Relaxed structures: InGaSb2

A uniaxial stress strained InGaSb2 along [100]. Positive strain is tensile. Indices refer to the conventional cell of the ordered crystal (P-4m2). On the cubic axes of the simpler crystal in which Ga and In aren't told apart, [100] is of the type <110>. The atoms and the rest of the lattice relaxed, so that the only stress is the imposed one.

InGaSb2 (P-4m2), -2.4% uniaxial strain along [100], relaxed in PBEsol (VASP):
{"group": "Pmm2", "cell": {"a": 4.36, "b": 4.475, "c": 6.394}, "sites": [["Ga", "1a", 0, 0, 0.9986], ["In", "1d", 0.5, 0.5, 0.4981], ["Sb", "1b", 0, 0.5, 0.7699], ["Sb", "1c", 0.5, 0, 0.2355]]}

InGaSb2 (P-4m2), -1.2% uniaxial strain along [100], relaxed in PBEsol (VASP):
{"group": "Pmm2", "cell": {"a": 4.413, "b": 4.473, "c": 6.358}, "sites": [["Ga", "1a", 0, 0, 0.9995], ["In", "1d", 0.5, 0.5, 0.4992], ["Sb", "1b", 0, 0.5, 0.7689], ["Sb", "1c", 0.5, 0, 0.2346]]}

InGaSb2 (P-4m2), +1.2% uniaxial strain along [100], relaxed in PBEsol (VASP):
{"group": "Pmm2", "cell": {"a": 4.463, "b": 4.521, "c": 6.289}, "sites": [["Ga", "1a", 0, 0, 0.9984], ["In", "1d", 0.5, 0.5, 0.4981], ["Sb", "1b", 0, 0.5, 0.7678], ["Sb", "1c", 0.5, 0, 0.2335]]}

InGaSb2 (P-4m2), +2.4% uniaxial strain along [100], relaxed in PBEsol (VASP):
{"group": "Pmm2", "cell": {"a": 4.462, "b": 4.574, "c": 6.25}, "sites": [["Ga", "1a", 0, 0, 0.9977], ["In", "1d", 0.5, 0.5, 0.497], ["Sb", "1b", 0, 0.5, 0.7688], ["Sb", "1c", 0.5, 0, 0.2344]]}

InGaSb2 (P-4m2), +2.4% uniaxial strain along [100], other dimensions held, relaxed in PBEsol (VASP):
{"group": "Pmm2", "cell": {"a": 4.467, "b": 4.574, "c": 6.323}, "sites": [["Ga", "1a", 0, 0, 0.9978], ["In", "1d", 0.5, 0.5, 0.4972], ["Sb", "1b", 0, 0.5, 0.7684], ["Sb", "1c", 0.5, 0, 0.2344]]}
